B4N3P (C2/m)

The starting structure is that of BN (P6_3/mmc), with 1/4 of the N replaced by P in one ordered arrangement.

How was it computed?
The geometry is from rVV10 (420 eV cutoff) under symmetry constraints.

Computing times, on virtual CPUs of a shared Intel Xeon (Granite Rapids) server
Method | k-points | One run
rVV10 | 13×13×8 | 4.1 min on 4 CPUs
r2SCAN+SOC | 13×13×8 | 14 min on 8 CPUs
One run is the wall time to compute the 16-atom cell from scratch, at fixed geometry with those k-points, plus any analysis of its bands, orbitals and charges, which differs between methods.

A machine-learned potential finds that this structure, once disturbed, distorts and gains at least 163 meV per atom. The density of states is a broadened average over interpolated bands, and can be 20% or more from the value at the Fermi level itself. The formation energy's elemental references include orthorhombic P. The geometry comes from the rVV10 functional, which tends to make lattice constants too large, by up to about 3%.

What does the calculation predict?
Method | Formation energy (eV/atom) | Volume per atom (Å³) | Density of states within 0.4 eV of E_F (states/eV per atom)
rVV10 | −0.648 | 11.13 | 0.09

It has no band gap in rVV10, and the states at the Fermi level are mainly B p. The tight-binding model GFN1-xTB has no result, as it relaxes the parent to another structure.

Where are the atoms?
The crystal is monoclinic (C2/m). Its primitive cell in POSCAR format:
B4N3P
1.0
15.2053 -1.3238 1.2762
15.2053 1.3238 1.2762
-0.3718 0 4.3904
B N P
8 6 2
Direct
0.1995 0.1995 0.0547
0.0545 0.0545 0.8425
0.6895 0.6895 0.4985
0.5545 0.5545 0.3429
0.9455 0.9455 0.1575
0.8005 0.8005 0.9453
0.4455 0.4455 0.6571
0.3105 0.3105 0.5015
0.0548 0.0548 0.1777
0.7073 0.7073 0.1986
0.5541 0.5541 0.6775
0.4459 0.4459 0.3225
0.2927 0.2927 0.8014
0.9452 0.9452 0.8223
0.1628 0.1628 0.7079
0.8372 0.8372 0.2921